Crystal record: Zn2VAsO7 (C2/m)

This crystal was derived from Zn2VAsO7 (Cm; itself made from Mn2V2O7 by substitution) by rearranging the V and As atoms into a pattern of space group C2/m.

Method
PBEsol: plane-wave DFT (VASP), gave the structure
PBE0: hybrid DFT (VASP), at the PBEsol geometry
PBE+U: plane-wave DFT (GPAW; U = 3.25 eV on V 3d), at the PBEsol geometry
PET-OMat-S: machine-learned potential, relaxed for itself

Computing times, on virtual CPUs of a shared server
Method | k-points | One run
PBEsol (VASP) | 4×3×3 | not given
PBE+U (GPAW) | 4×3×3 | 10 min on 4 CPUs
r2SCAN (VASP) | 4×3×3 | not given
PBE0 (VASP) | 2×2×2 | not given
PET-OMat-S | n/a | under 1 s on 1 CPU
One run is the wall time to compute the 22-atom cell from scratch, at fixed geometry with those k-points, plus any analysis of its bands, orbitals and charges, which differs between methods.

Properties
Property | Method and value
Band gap (eV) | PBEsol gives 2.44, PBE0 gives 4.86, PBE+U gives 2.73
Formation energy (eV/atom) | PBEsol gives −1.729
Volume per atom (Å³) | PBEsol gives 11.96, PET-OMat-S gives 12.52
Bulk modulus (GPa) | PET-OMat-S gives 110
Harmonic-mean electron mass (m_e) | PBE+U gives 2.809

In PBEsol the gap is nearly direct in this ordered cell; the valence edge is mainly O p and Zn d; the conduction edge is mainly V d.

Stability
At 0 K, PBEsol finds no imaginary vibration at the zone centre.

Structure
Monoclinic, C2/m (No. 12), with a = 10.671 Å, b = 8.710 Å, c = 6.221 Å, β = 114.4°
O 4i (0.2594, 0, 0.264), 4i (0.1384, 0, 0.556), 4i (0.6425, 0, 0.072), 8j (0.3975, 0.337, 0.124), 8j (0.1025, 0.330, 0.365)
V 4i (0.8024, 0, 0.037)
As 4i (0.3066, 0, 0.578)
Zn 4h (0, 0.192, 1/2), 4g (0, 0.307, 0)

V has 4 O at 1.70 to 1.81 Å; Zn has 6 O at 2.01 to 2.19 Å; As has 5 O at 1.72 to 2.02 Å.